Relaxed structures: PdSe2Br6

In PdSe2Br6, every Se atom was replaced by S or Te. Each began in the structure of PdSe2Br6, and the atoms and the lattice relaxed within its symmetry.

PdSe2Br6 (P-1), relaxed in r2SCAN+D3(BJ) (our DFT code):
{"group": "P-1", "cell": {"a": 4.593, "b": 7.124, "c": 8.9, "alpha": 105.57, "beta": 97.59, "gamma": 94.24}, "sites": [["Br", "2i", 0.0799, 0.5099, 0.213], ["Br", "2i", 0.2572, 0.1907, 0.4544], ["Br", "2i", 0.3197, 0.1409, 0.8479], ["Pd", "1a", 0, 0, 0], ["Se", "2i", 0.3334, 0.2331, 0.2109]]}

PdSe2Br6 (P-1), relaxed in rVV10 (our DFT code):
{"group": "P-1", "cell": {"a": 4.571, "b": 7.132, "c": 8.891, "alpha": 104.85, "beta": 98.42, "gamma": 94.66}, "sites": [["Br", "2i", 0.0716, 0.5183, 0.2136], ["Br", "2i", 0.258, 0.1918, 0.4642], ["Br", "2i", 0.3258, 0.1462, 0.8457], ["Pd", "1a", 0, 0, 0], ["Se", "2i", 0.3393, 0.2395, 0.2168]]}

PdSe2Br6 (P-1), relaxed in SCAN+rVV10 (VASP):
{"group": "P-1", "cell": {"a": 4.536, "b": 7.135, "c": 8.888, "alpha": 105.78, "beta": 97.33, "gamma": 94.19}, "sites": [["Br", "2i", 0.0857, 0.5092, 0.2133], ["Br", "2i", 0.2521, 0.1886, 0.4535], ["Br", "2i", 0.3239, 0.1418, 0.8495], ["Pd", "1a", 0, 0, 0], ["Se", "2i", 0.3372, 0.2295, 0.21]]}

PdSe2Br6 (P-1), relaxed in HSE06+D3 (VASP):
{"group": "P-1", "cell": {"a": 4.816, "b": 7.075, "c": 9.064, "alpha": 105.59, "beta": 96.73, "gamma": 94.29}, "sites": [["Br", "2i", 0.0824, 0.509, 0.2142], ["Br", "2i", 0.2615, 0.1862, 0.4405], ["Br", "2i", 0.3119, 0.1345, 0.8511], ["Pd", "1a", 0, 0, 0], ["Se", "2i", 0.3229, 0.2327, 0.2026]]}

PdSe2Br6 (P-1), relaxed in optB88-vdW (SIESTA):
{"group": "P-1", "cell": {"a": 4.411, "b": 7.196, "c": 9.067, "alpha": 105.14, "beta": 101.19, "gamma": 94.14}, "sites": [["Br", "2i", 0.0638, 0.5217, 0.2087], ["Br", "2i", 0.2349, 0.1929, 0.4656], ["Br", "2i", 0.3296, 0.1598, 0.8598], ["Pd", "1a", 0, 0, 0], ["Se", "2i", 0.3481, 0.2435, 0.2277]]}

PdS2Br6 (P-1), relaxed in rVV10 (our DFT code):
{"group": "P-1", "cell": {"a": 4.384, "b": 7.2, "c": 8.651, "alpha": 103.6, "beta": 100.91, "gamma": 94.26}, "sites": [["Br", "2i", 0.041, 0.5004, 0.2092], ["Br", "2i", 0.2502, 0.1893, 0.4632], ["Br", "2i", 0.321, 0.1666, 0.8476], ["Pd", "1a", 0, 0, 0], ["S", "2i", 0.2995, 0.2379, 0.221]]}

PdS2Br6 (P-1), relaxed in SCAN+rVV10 (VASP):
{"group": "P-1", "cell": {"a": 4.338, "b": 7.169, "c": 8.607, "alpha": 104.33, "beta": 100.11, "gamma": 93.64}, "sites": [["Br", "2i", 0.0547, 0.4939, 0.2076], ["Br", "2i", 0.2451, 0.1905, 0.4553], ["Br", "2i", 0.3091, 0.1641, 0.8485], ["Pd", "1a", 0, 0, 0], ["S", "2i", 0.3002, 0.2317, 0.2161]]}

PdS2Br6 (P-1), relaxed in HSE06+D3 (VASP) (doubtful: it relaxed to a cell whose proportions differ from the given one's by over 8%):
{"group": "P-1", "cell": {"a": 4.781, "b": 6.962, "c": 8.675, "alpha": 103.6, "beta": 98.58, "gamma": 95.53}, "sites": [["Br", "2i", 0.0469, 0.4951, 0.2111], ["Br", "2i", 0.2572, 0.1843, 0.4441], ["Br", "2i", 0.2988, 0.1581, 0.8468], ["Pd", "1a", 0, 0, 0], ["S", "2i", 0.2817, 0.2395, 0.2093]]}

PdTe2Br6 (P-1), relaxed in SCAN+rVV10 (VASP):
{"group": "P-1", "cell": {"a": 5.14, "b": 6.69, "c": 9.163, "alpha": 107.11, "beta": 95.13, "gamma": 98.51}, "sites": [["Br", "2i", 0.097, 0.5547, 0.2248], ["Br", "2i", 0.2747, 0.1992, 0.4583], ["Br", "2i", 0.3184, 0.111, 0.8425], ["Pd", "1a", 0, 0, 0], ["Te", "2i", 0.3622, 0.2572, 0.2076]]}

PdTe2Br6 (P-1), relaxed in HSE06+D3 (VASP) (doubtful: it relaxed to a cell whose proportions differ from the given one's by over 8%):
{"group": "P-1", "cell": {"a": 5.005, "b": 7.184, "c": 9.475, "alpha": 106.87, "beta": 94.73, "gamma": 96.3}, "sites": [["Br", "2i", 0.1066, 0.5288, 0.2223], ["Br", "2i", 0.2638, 0.1912, 0.4426], ["Br", "2i", 0.3158, 0.1194, 0.8521], ["Pd", "1a", 0, 0, 0], ["Te", "2i", 0.356, 0.2389, 0.201]]}

PdS2Br6 (P-1), held on the lattice of PdSe2Br6, relaxed in r2SCAN+D3(BJ) (our DFT code):
{"group": "P-1", "cell": {"a": 4.573, "b": 7.148, "c": 8.898, "alpha": 105.53, "beta": 97.61, "gamma": 94.1}, "sites": [["Br", "2i", 0.0481, 0.4944, 0.2074], ["Br", "2i", 0.2461, 0.1888, 0.4401], ["Br", "2i", 0.3077, 0.1563, 0.85], ["Pd", "1a", 0, 0, 0], ["S", "2i", 0.2865, 0.233, 0.2072]]}

PdS2Br6 (P-1), held on the lattice of PdSe2Br6, relaxed in rVV10 (our DFT code):
{"group": "P-1", "cell": {"a": 4.57, "b": 7.134, "c": 8.891, "alpha": 104.85, "beta": 98.43, "gamma": 94.65}, "sites": [["Br", "2i", 0.0391, 0.5038, 0.2089], ["Br", "2i", 0.252, 0.1885, 0.4493], ["Br", "2i", 0.3149, 0.1618, 0.8477], ["Pd", "1a", 0, 0, 0], ["S", "2i", 0.2906, 0.239, 0.2125]]}

PdS2Br6 (P-1), held on the lattice of PdSe2Br6, relaxed in SCAN+rVV10 (VASP):
{"group": "P-1", "cell": {"a": 4.536, "b": 7.135, "c": 8.889, "alpha": 105.77, "beta": 97.33, "gamma": 94.18}, "sites": [["Br", "2i", 0.0502, 0.4951, 0.2062], ["Br", "2i", 0.2477, 0.191, 0.4394], ["Br", "2i", 0.3051, 0.1575, 0.8491], ["Pd", "1a", 0, 0, 0], ["S", "2i", 0.2895, 0.2324, 0.2057]]}

PdS2Br6 (P-1), held on the lattice of PdSe2Br6, relaxed in HSE06+D3 (VASP):
{"group": "P-1", "cell": {"a": 4.819, "b": 7.077, "c": 9.055, "alpha": 105.54, "beta": 96.69, "gamma": 94.31}, "sites": [["Br", "2i", 0.0489, 0.4955, 0.2058], ["Br", "2i", 0.2463, 0.1899, 0.4257], ["Br", "2i", 0.2914, 0.1528, 0.8507], ["Pd", "1a", 0, 0, 0], ["S", "2i", 0.2755, 0.2364, 0.1993]]}
